Relaxed structures: GeSb2Te4

In GeSb2Te4, every Sb atom was replaced by P, Sc, V or Ga. Each began in the structure of GeSb2Te4, and the atoms and the lattice relaxed within its symmetry.

GeV2Te4 (I-4m2), held on the lattice of GeSb2Te4, spin-polarized, relaxed in PBEsol (VASP):
{"group": "I-4m2", "cell": {"a": 6.016, "c": 11.887}, "sites": [["Ge", "2a", 0, 0, 0], ["Te", "4e", 0, 0, 0.2682], ["Te", "4f", 0, 0.5, 0.5194], ["V", "2b", 0, 0, 0.5], ["V", "2d", 0, 0.5, 0.75]]}
